Relaxed structures: Ir2HgGa

The Hg and Ga atoms of Ir2HgGa were arranged in different patterns on the sites that they share. All patterns used one cell of 16 atoms with 8 of these sites, and the atoms and the lattice relaxed.

Ir2HgGa (Fm-3m), relaxed in r2SCAN (VASP):
{"group": "Fm-3m", "cell": {"a": 6.303}, "sites": [["Ga", "4b", 0, 0, 0.5], ["Hg", "4a", 0, 0, 0], ["Ir", "8c", 0.25, 0.25, 0.25]]}

Ir2HgGa (Fm-3m), relaxed in MS-B86bl (VASP):
{"group": "Fm-3m", "cell": {"a": 6.267}, "sites": [["Ga", "4b", 0, 0, 0.5], ["Hg", "4a", 0, 0, 0], ["Ir", "8c", 0.25, 0.25, 0.25]]}

Ir2HgGa (Pm-3m), relaxed in PBEsol (GPAW):
{"group": "Pm-3m", "cell": {"a": 6.261}, "sites": [["Ga", "1b", 0.5, 0.5, 0.5], ["Ga", "3c", 0, 0.5, 0.5], ["Hg", "1a", 0, 0, 0], ["Hg", "3d", 0, 0, 0.5], ["Ir", "8g", 0.2651, 0.2651, 0.2651]]}

Ir2HgGa (P42/mmc), relaxed in PBEsol (GPAW):
{"group": "P4_2/mmc", "cell": {"a": 6.336, "c": 6.125}, "sites": [["Ga", "2b", 0.5, 0.5, 0], ["Ga", "2d", 0, 0.5, 0.5], ["Hg", "2a", 0, 0, 0], ["Hg", "2c", 0, 0.5, 0], ["Ir", "8n", 0.2668, 0.2668, 0.25]]}

Ir2HgGa (P42/mmc), relaxed in MS-B86bl (VASP):
{"group": "P4_2/mmc", "cell": {"a": 6.361, "c": 6.09}, "sites": [["Ga", "2b", 0.5, 0.5, 0], ["Ga", "2d", 0, 0.5, 0.5], ["Hg", "2a", 0, 0, 0], ["Hg", "2c", 0, 0.5, 0], ["Ir", "8n", 0.2681, 0.2681, 0.25]]}

Ir2HgGa (P4/mmm), relaxed in r2SCAN (VASP):
{"group": "P4/mmm", "cell": {"a": 2.999, "c": 6.933}, "sites": [["Ga", "1b", 0, 0, 0.5], ["Hg", "1a", 0, 0, 0], ["Ir", "2h", 0.5, 0.5, 0.2889]]}

Ir2HgGa (P4/mmm), relaxed in PBEsol (GPAW):
{"group": "P4/mmm", "cell": {"a": 2.993, "c": 6.841}, "sites": [["Ga", "1b", 0, 0, 0.5], ["Hg", "1a", 0, 0, 0], ["Ir", "2h", 0.5, 0.5, 0.2846]]}
